Relaxed structures: Pb6CdSTe6

Biaxial strain was applied to Pb6CdSTe6 in the (0001) plane. Positive strain is tensile. Indices refer to the conventional cell of the ordered crystal (R3m). The atoms and the rest of the lattice relaxed, so that the only stress is the imposed one.

Pb6CdSTe6 (R3m), -1.5% biaxial strain in the (0001) plane, relaxed in HSE06:
{"group": "R3m", "cell": {"a": 4.441, "c": 78.321}, "sites": [["Cd", "3a", 0, 0, 0.5011], ["Pb", "3a", 0, 0, 0.0717], ["Pb", "3a", 0, 0, 0.2143], ["Pb", "3a", 0, 0, 0.3551], ["Pb", "3a", 0, 0, 0.6384], ["Pb", "3a", 0, 0, 0.788], ["Pb", "3a", 0, 0, 0.9309], ["S", "3a", 0, 0, 0.2849], ["Te", "3a", 0, 0, 0.1467], ["Te", "3a", 0, 0, 0.4299], ["Te", "3a", 0, 0, 0.5726], ["Te", "3a", 0, 0, 0.7135], ["Te", "3a", 0, 0, 0.8558], ["Te", "3a", 0, 0, 0.997]]}

Pb6CdSTe6 (R3m), -1.5% biaxial strain in the (0001) plane, relaxed in PBEsol:
{"group": "R3m", "cell": {"a": 4.391, "c": 77.494}, "sites": [["Cd", "3a", 0, 0, 0.5013], ["Pb", "3a", 0, 0, 0.0717], ["Pb", "3a", 0, 0, 0.2144], ["Pb", "3a", 0, 0, 0.355], ["Pb", "3a", 0, 0, 0.6382], ["Pb", "3a", 0, 0, 0.7882], ["Pb", "3a", 0, 0, 0.9311], ["S", "3a", 0, 0, 0.2848], ["Te", "3a", 0, 0, 0.1469], ["Te", "3a", 0, 0, 0.43], ["Te", "3a", 0, 0, 0.5727], ["Te", "3a", 0, 0, 0.7134], ["Te", "3a", 0, 0, 0.8557], ["Te", "3a", 0, 0, 0.9967]]}

Pb6CdSTe6 (R3m), -1.5% biaxial strain in the (0001) plane, relaxed in r2SCAN:
{"group": "R3m", "cell": {"a": 4.451, "c": 78.575}, "sites": [["Cd", "3a", 0, 0, 0.5012], ["Pb", "3a", 0, 0, 0.0716], ["Pb", "3a", 0, 0, 0.2144], ["Pb", "3a", 0, 0, 0.3551], ["Pb", "3a", 0, 0, 0.6384], ["Pb", "3a", 0, 0, 0.7881], ["Pb", "3a", 0, 0, 0.931], ["S", "3a", 0, 0, 0.2848], ["Te", "3a", 0, 0, 0.1467], ["Te", "3a", 0, 0, 0.4299], ["Te", "3a", 0, 0, 0.5727], ["Te", "3a", 0, 0, 0.7134], ["Te", "3a", 0, 0, 0.8558], ["Te", "3a", 0, 0, 0.9968]]}

Pb6CdSTe6 (R3m), -0.75% biaxial strain in the (0001) plane, relaxed in HSE06:
{"group": "R3m", "cell": {"a": 4.475, "c": 77.725}, "sites": [["Cd", "3a", 0, 0, 0.5011], ["Pb", "3a", 0, 0, 0.0717], ["Pb", "3a", 0, 0, 0.2143], ["Pb", "3a", 0, 0, 0.3551], ["Pb", "3a", 0, 0, 0.6384], ["Pb", "3a", 0, 0, 0.788], ["Pb", "3a", 0, 0, 0.9309], ["S", "3a", 0, 0, 0.2849], ["Te", "3a", 0, 0, 0.1467], ["Te", "3a", 0, 0, 0.4299], ["Te", "3a", 0, 0, 0.5727], ["Te", "3a", 0, 0, 0.7135], ["Te", "3a", 0, 0, 0.8558], ["Te", "3a", 0, 0, 0.997]]}

Pb6CdSTe6 (R3m), -0.75% biaxial strain in the (0001) plane, relaxed in PBEsol:
{"group": "R3m", "cell": {"a": 4.425, "c": 76.846}, "sites": [["Cd", "3a", 0, 0, 0.5013], ["Pb", "3a", 0, 0, 0.0717], ["Pb", "3a", 0, 0, 0.2144], ["Pb", "3a", 0, 0, 0.355], ["Pb", "3a", 0, 0, 0.6381], ["Pb", "3a", 0, 0, 0.7882], ["Pb", "3a", 0, 0, 0.9311], ["S", "3a", 0, 0, 0.2848], ["Te", "3a", 0, 0, 0.1469], ["Te", "3a", 0, 0, 0.43], ["Te", "3a", 0, 0, 0.5727], ["Te", "3a", 0, 0, 0.7134], ["Te", "3a", 0, 0, 0.8557], ["Te", "3a", 0, 0, 0.9967]]}

Pb6CdSTe6 (R3m), -0.75% biaxial strain in the (0001) plane, relaxed in r2SCAN:
{"group": "R3m", "cell": {"a": 4.484, "c": 77.967}, "sites": [["Cd", "3a", 0, 0, 0.4988], ["Pb", "3a", 0, 0, 0.069], ["Pb", "3a", 0, 0, 0.2119], ["Pb", "3a", 0, 0, 0.3617], ["Pb", "3a", 0, 0, 0.645], ["Pb", "3a", 0, 0, 0.7856], ["Pb", "3a", 0, 0, 0.9284], ["S", "3a", 0, 0, 0.7152], ["Te", "3a", 0, 0, 0.0032], ["Te", "3a", 0, 0, 0.1442], ["Te", "3a", 0, 0, 0.2866], ["Te", "3a", 0, 0, 0.4273], ["Te", "3a", 0, 0, 0.5701], ["Te", "3a", 0, 0, 0.8533]]}

Pb6CdSTe6 (R3m), +0.75% biaxial strain in the (0001) plane, relaxed in HSE06:
{"group": "R3m", "cell": {"a": 4.543, "c": 76.531}, "sites": [["Cd", "3a", 0, 0, 0.5011], ["Pb", "3a", 0, 0, 0.0717], ["Pb", "3a", 0, 0, 0.2144], ["Pb", "3a", 0, 0, 0.3551], ["Pb", "3a", 0, 0, 0.6383], ["Pb", "3a", 0, 0, 0.7881], ["Pb", "3a", 0, 0, 0.931], ["S", "3a", 0, 0, 0.2848], ["Te", "3a", 0, 0, 0.1467], ["Te", "3a", 0, 0, 0.4299], ["Te", "3a", 0, 0, 0.5727], ["Te", "3a", 0, 0, 0.7135], ["Te", "3a", 0, 0, 0.8558], ["Te", "3a", 0, 0, 0.9969]]}

Pb6CdSTe6 (R3m), +0.75% biaxial strain in the (0001) plane, relaxed in PBEsol:
{"group": "R3m", "cell": {"a": 4.492, "c": 75.54}, "sites": [["Cd", "3a", 0, 0, 0.4987], ["Pb", "3a", 0, 0, 0.0688], ["Pb", "3a", 0, 0, 0.2118], ["Pb", "3a", 0, 0, 0.362], ["Pb", "3a", 0, 0, 0.645], ["Pb", "3a", 0, 0, 0.7855], ["Pb", "3a", 0, 0, 0.9283], ["S", "3a", 0, 0, 0.7153], ["Te", "3a", 0, 0, 0.0034], ["Te", "3a", 0, 0, 0.1443], ["Te", "3a", 0, 0, 0.2866], ["Te", "3a", 0, 0, 0.4273], ["Te", "3a", 0, 0, 0.57], ["Te", "3a", 0, 0, 0.8531]]}

Pb6CdSTe6 (R3m), +0.75% biaxial strain in the (0001) plane, relaxed in r2SCAN:
{"group": "R3m", "cell": {"a": 4.552, "c": 76.751}, "sites": [["Cd", "3a", 0, 0, 0.5012], ["Pb", "3a", 0, 0, 0.0716], ["Pb", "3a", 0, 0, 0.2145], ["Pb", "3a", 0, 0, 0.355], ["Pb", "3a", 0, 0, 0.6382], ["Pb", "3a", 0, 0, 0.7881], ["Pb", "3a", 0, 0, 0.9311], ["S", "3a", 0, 0, 0.2848], ["Te", "3a", 0, 0, 0.1467], ["Te", "3a", 0, 0, 0.4299], ["Te", "3a", 0, 0, 0.5728], ["Te", "3a", 0, 0, 0.7134], ["Te", "3a", 0, 0, 0.8559], ["Te", "3a", 0, 0, 0.9968]]}

Pb6CdSTe6 (R3m), +1.5% biaxial strain in the (0001) plane, relaxed in HSE06:
{"group": "R3m", "cell": {"a": 4.577, "c": 75.931}, "sites": [["Cd", "3a", 0, 0, 0.4988], ["Pb", "3a", 0, 0, 0.069], ["Pb", "3a", 0, 0, 0.2119], ["Pb", "3a", 0, 0, 0.3617], ["Pb", "3a", 0, 0, 0.6449], ["Pb", "3a", 0, 0, 0.7856], ["Pb", "3a", 0, 0, 0.9283], ["S", "3a", 0, 0, 0.7152], ["Te", "3a", 0, 0, 0.0031], ["Te", "3a", 0, 0, 0.1441], ["Te", "3a", 0, 0, 0.2865], ["Te", "3a", 0, 0, 0.4273], ["Te", "3a", 0, 0, 0.57], ["Te", "3a", 0, 0, 0.8533]]}

Pb6CdSTe6 (R3m), +1.5% biaxial strain in the (0001) plane, relaxed in PBEsol:
{"group": "R3m", "cell": {"a": 4.525, "c": 74.881}, "sites": [["Cd", "3a", 0, 0, 0.5013], ["Pb", "3a", 0, 0, 0.0717], ["Pb", "3a", 0, 0, 0.2145], ["Pb", "3a", 0, 0, 0.3549], ["Pb", "3a", 0, 0, 0.638], ["Pb", "3a", 0, 0, 0.7882], ["Pb", "3a", 0, 0, 0.9312], ["S", "3a", 0, 0, 0.2847], ["Te", "3a", 0, 0, 0.147], ["Te", "3a", 0, 0, 0.4301], ["Te", "3a", 0, 0, 0.5727], ["Te", "3a", 0, 0, 0.7134], ["Te", "3a", 0, 0, 0.8557], ["Te", "3a", 0, 0, 0.9966]]}

Pb6CdSTe6 (R3m), +1.5% biaxial strain in the (0001) plane, relaxed in r2SCAN:
{"group": "R3m", "cell": {"a": 4.586, "c": 76.14}, "sites": [["Cd", "3a", 0, 0, 0.4987], ["Pb", "3a", 0, 0, 0.0689], ["Pb", "3a", 0, 0, 0.2119], ["Pb", "3a", 0, 0, 0.3618], ["Pb", "3a", 0, 0, 0.645], ["Pb", "3a", 0, 0, 0.7855], ["Pb", "3a", 0, 0, 0.9284], ["S", "3a", 0, 0, 0.7152], ["Te", "3a", 0, 0, 0.0033], ["Te", "3a", 0, 0, 0.1441], ["Te", "3a", 0, 0, 0.2866], ["Te", "3a", 0, 0, 0.4272], ["Te", "3a", 0, 0, 0.5701], ["Te", "3a", 0, 0, 0.8533]]}

Pb6CdSTe6 (R3m), +1.5% biaxial strain in the (0001) plane, other dimensions held, relaxed in HSE06:
{"group": "R3m", "cell": {"a": 4.577, "c": 77.121}, "sites": [["Cd", "3a", 0, 0, 0.4991], ["Pb", "3a", 0, 0, 0.0693], ["Pb", "3a", 0, 0, 0.2121], ["Pb", "3a", 0, 0, 0.3617], ["Pb", "3a", 0, 0, 0.645], ["Pb", "3a", 0, 0, 0.7858], ["Pb", "3a", 0, 0, 0.9285], ["S", "3a", 0, 0, 0.7149], ["Te", "3a", 0, 0, 0.0028], ["Te", "3a", 0, 0, 0.1441], ["Te", "3a", 0, 0, 0.2863], ["Te", "3a", 0, 0, 0.4272], ["Te", "3a", 0, 0, 0.5699], ["Te", "3a", 0, 0, 0.8532]]}

Pb6CdSTe6 (R3m), +1.5% biaxial strain in the (0001) plane, other dimensions held, relaxed in PBEsol:
{"group": "R3m", "cell": {"a": 4.525, "c": 76.195}, "sites": [["Cd", "3a", 0, 0, 0.5013], ["Pb", "3a", 0, 0, 0.0717], ["Pb", "3a", 0, 0, 0.2144], ["Pb", "3a", 0, 0, 0.355], ["Pb", "3a", 0, 0, 0.6381], ["Pb", "3a", 0, 0, 0.7882], ["Pb", "3a", 0, 0, 0.9311], ["S", "3a", 0, 0, 0.2848], ["Te", "3a", 0, 0, 0.1469], ["Te", "3a", 0, 0, 0.43], ["Te", "3a", 0, 0, 0.5727], ["Te", "3a", 0, 0, 0.7134], ["Te", "3a", 0, 0, 0.8557], ["Te", "3a", 0, 0, 0.9967]]}

Pb6CdSTe6 (R3m), +1.5% biaxial strain in the (0001) plane, other dimensions held, relaxed in r2SCAN:
{"group": "R3m", "cell": {"a": 4.586, "c": 77.36}, "sites": [["Cd", "3a", 0, 0, 0.4988], ["Pb", "3a", 0, 0, 0.069], ["Pb", "3a", 0, 0, 0.212], ["Pb", "3a", 0, 0, 0.3617], ["Pb", "3a", 0, 0, 0.645], ["Pb", "3a", 0, 0, 0.7855], ["Pb", "3a", 0, 0, 0.9284], ["S", "3a", 0, 0, 0.7151], ["Te", "3a", 0, 0, 0.0032], ["Te", "3a", 0, 0, 0.1441], ["Te", "3a", 0, 0, 0.2866], ["Te", "3a", 0, 0, 0.4272], ["Te", "3a", 0, 0, 0.5701], ["Te", "3a", 0, 0, 0.8533]]}
